Relaxed structures: Pu

The crystal structure of Pu was changed from P21/m to fcc or bcc. The composition was held, and the atoms and the lattice relaxed within each structure's symmetry.

Pu (P21/m), spin-polarized, relaxed in PBEsol (our DFT code) (doubtful):
{"group": "P2_1/m", "cell": {"a": 5.852, "b": 4.429, "c": 10.697, "beta": 102.18}, "sites": [["Pu", "2e", 0.0194, 0.75, 0.6181], ["Pu", "2e", 0.102, 0.75, 0.3269], ["Pu", "2e", 0.133, 0.25, 0.1092], ["Pu", "2e", 0.2501, 0.25, 0.831], ["Pu", "2e", 0.2946, 0.75, 0.9278], ["Pu", "2e", 0.332, 0.75, 0.1593], ["Pu", "2e", 0.3515, 0.25, 0.5359], ["Pu", "2e", 0.4414, 0.75, 0.6361]]}

Pu (P21/m), spin-polarized, relaxed in OFR2 (VASP) (doubtful):
{"group": "P2_1/m", "cell": {"a": 5.883, "b": 4.444, "c": 10.774, "beta": 102.12}, "sites": [["Pu", "2e", 0.0182, 0.75, 0.6184], ["Pu", "2e", 0.103, 0.75, 0.326], ["Pu", "2e", 0.1328, 0.25, 0.1097], ["Pu", "2e", 0.2512, 0.25, 0.831], ["Pu", "2e", 0.2946, 0.75, 0.9283], ["Pu", "2e", 0.3328, 0.75, 0.1597], ["Pu", "2e", 0.3502, 0.25, 0.5357], ["Pu", "2e", 0.4396, 0.75, 0.6356]]}

Pu (Fm-3m), spin-polarized, not the ground state, relaxed in PBEsol (our DFT code):
{"group": "Fm-3m", "cell": {"a": 4.368}, "sites": [["Pu", "4a", 0, 0, 0]]}

Pu (Fm-3m), spin-polarized, not the ground state, relaxed in r2SCAN (our DFT code) (doubtful):
{"group": "Fm-3m", "cell": {"a": 4.93}, "sites": [["Pu", "4a", 0, 0, 0]]}

Pu (Fm-3m), spin-polarized, not the ground state, relaxed in OFR2 (VASP):
{"group": "Fm-3m", "cell": {"a": 4.362}, "sites": [["Pu", "4a", 0, 0, 0]]}

Pu (Im-3m), spin-polarized, not the ground state, unstable to distortion according to a learned potential, relaxed in PBEsol (our DFT code) (doubtful):
{"group": "Im-3m", "cell": {"a": 3.671}, "sites": [["Pu", "2a", 0, 0, 0]]}

Pu (Im-3m), spin-polarized, not the ground state, unstable to distortion according to a learned potential, relaxed in r2SCAN (our DFT code):
{"group": "Im-3m", "cell": {"a": 3.854}, "sites": [["Pu", "2a", 0, 0, 0]]}

Pu (Im-3m), spin-polarized, not the ground state, unstable to distortion according to a learned potential, relaxed in OFR2 (VASP):
{"group": "Im-3m", "cell": {"a": 3.693}, "sites": [["Pu", "2a", 0, 0, 0]]}
